Relaxed structures: Y3TaO7

Shear strain was applied to Y3TaO7 between [001] and [100]. The strain is the decrease of the right angle between them, in hundredths of a radian. Only the atoms relaxed in the strained cells.

Y3TaO7 (Cmcm), relaxed in HSE06 (VASP):
{"group": "Cmcm", "cell": {"a": 7.395, "b": 10.466, "c": 7.452}, "sites": [["O", "4c", 0, 0.129, 0.25], ["O", "4c", 0, 0.1382, 0.75], ["O", "4c", 0, 0.4343, 0.75], ["O", "16h", 0.1965, 0.3752, 0.0319], ["Ta", "4b", 0, 0.5, 0], ["Y", "4a", 0, 0, 0], ["Y", "8g", 0.2332, 0.2666, 0.75]]}

Y3TaO7 (Cmcm), +2.25% shear strain between [001] and [100], relaxed in HSE06 (VASP):
{"group": "C2/c", "cell": {"a": 7.396, "b": 10.466, "c": 7.452, "beta": 91.29}, "sites": [["O", "4e", 0, 0.129, 0.25], ["O", "4e", 0, 0.1382, 0.75], ["O", "4e", 0, 0.4344, 0.75], ["O", "8f", 0.1958, 0.3751, 0.4679], ["O", "8f", 0.1972, 0.3753, 0.0318], ["Ta", "4b", 0, 0.5, 0], ["Y", "4a", 0, 0, 0], ["Y", "8f", 0.2332, 0.2666, 0.7497]]}

Y3TaO7 (Cmcm), +2.25% shear strain between [001] and [100], relaxed in PBEsol (VASP):
{"group": "C2/c", "cell": {"a": 7.358, "b": 10.433, "c": 7.438, "beta": 91.29}, "sites": [["O", "4e", 0, 0.1291, 0.25], ["O", "4e", 0, 0.1374, 0.75], ["O", "4e", 0, 0.4321, 0.75], ["O", "8f", 0.1977, 0.3749, 0.4672], ["O", "8f", 0.1993, 0.3752, 0.0322], ["Ta", "4b", 0, 0.5, 0], ["Y", "4a", 0, 0, 0], ["Y", "8f", 0.2324, 0.2675, 0.7497]]}

Y3TaO7 (Cmcm), +2.25% shear strain between [001] and [100], relaxed in r2SCAN (VASP):
{"group": "C2/c", "cell": {"a": 7.41, "b": 10.495, "c": 7.472, "beta": 91.29}, "sites": [["O", "4e", 0, 0.129, 0.25], ["O", "4e", 0, 0.138, 0.75], ["O", "4e", 0, 0.434, 0.75], ["O", "8f", 0.1962, 0.3751, 0.4677], ["O", "8f", 0.1977, 0.3754, 0.032], ["Ta", "4b", 0, 0.5, 0], ["Y", "4a", 0, 0, 0], ["Y", "8f", 0.233, 0.2669, 0.7497]]}

Y3TaO7 (Cmcm), +4.5% shear strain between [001] and [100], relaxed in HSE06 (VASP):
{"group": "C2/c", "cell": {"a": 7.397, "b": 10.466, "c": 7.453, "beta": 92.58}, "sites": [["O", "4e", 0, 0.1289, 0.25], ["O", "4e", 0, 0.1383, 0.75], ["O", "4e", 0, 0.4344, 0.75], ["O", "8f", 0.195, 0.375, 0.4677], ["O", "8f", 0.1978, 0.3754, 0.0318], ["Ta", "4b", 0, 0.5, 0], ["Y", "4a", 0, 0, 0], ["Y", "8f", 0.2332, 0.2665, 0.7494]]}

Y3TaO7 (Cmcm), +4.5% shear strain between [001] and [100], relaxed in PBEsol (VASP):
{"group": "C2/c", "cell": {"a": 7.36, "b": 10.433, "c": 7.439, "beta": 92.58}, "sites": [["O", "4e", 0, 0.129, 0.25], ["O", "4e", 0, 0.1374, 0.75], ["O", "4e", 0, 0.4322, 0.75], ["O", "8f", 0.1967, 0.3747, 0.4668], ["O", "8f", 0.2, 0.3753, 0.032], ["Ta", "4b", 0, 0.5, 0], ["Y", "4a", 0, 0, 0], ["Y", "8f", 0.2324, 0.2675, 0.7495]]}

Y3TaO7 (Cmcm), +4.5% shear strain between [001] and [100], relaxed in r2SCAN (VASP):
{"group": "C2/c", "cell": {"a": 7.411, "b": 10.495, "c": 7.473, "beta": 92.58}, "sites": [["O", "4e", 0, 0.129, 0.25], ["O", "4e", 0, 0.1381, 0.75], ["O", "4e", 0, 0.434, 0.75], ["O", "8f", 0.1955, 0.375, 0.4674], ["O", "8f", 0.1982, 0.3754, 0.0319], ["Ta", "4b", 0, 0.5, 0], ["Y", "4a", 0, 0, 0], ["Y", "8f", 0.233, 0.2668, 0.7494]]}

Y3TaO7 (Cmcm), +6.75% shear strain between [001] and [100], relaxed in HSE06 (VASP):
{"group": "C2/c", "cell": {"a": 7.399, "b": 10.466, "c": 7.456, "beta": 93.87}, "sites": [["O", "4e", 0, 0.1287, 0.25], ["O", "4e", 0, 0.1384, 0.75], ["O", "4e", 0, 0.4344, 0.75], ["O", "8f", 0.1941, 0.3748, 0.4674], ["O", "8f", 0.1982, 0.3755, 0.0318], ["Ta", "4b", 0, 0.5, 0], ["Y", "4a", 0, 0, 0], ["Y", "8f", 0.2332, 0.2665, 0.7491]]}

Y3TaO7 (Cmcm), +6.75% shear strain between [001] and [100], relaxed in PBEsol (VASP):
{"group": "C2/c", "cell": {"a": 7.362, "b": 10.433, "c": 7.441, "beta": 93.87}, "sites": [["O", "4e", 0, 0.1288, 0.25], ["O", "4e", 0, 0.1375, 0.75], ["O", "4e", 0, 0.4322, 0.75], ["O", "8f", 0.1956, 0.3745, 0.4663], ["O", "8f", 0.2007, 0.3754, 0.0319], ["Ta", "4b", 0, 0.5, 0], ["Y", "4a", 0, 0, 0], ["Y", "8f", 0.2325, 0.2674, 0.7492]]}

Y3TaO7 (Cmcm), +6.75% shear strain between [001] and [100], relaxed in r2SCAN (VASP):
{"group": "C2/c", "cell": {"a": 7.414, "b": 10.495, "c": 7.475, "beta": 93.87}, "sites": [["O", "4e", 0, 0.1288, 0.25], ["O", "4e", 0, 0.1382, 0.75], ["O", "4e", 0, 0.434, 0.75], ["O", "8f", 0.1947, 0.3749, 0.467], ["O", "8f", 0.1986, 0.3755, 0.032], ["Ta", "4b", 0, 0.5, 0], ["Y", "4a", 0, 0, 0], ["Y", "8f", 0.233, 0.2668, 0.7491]]}
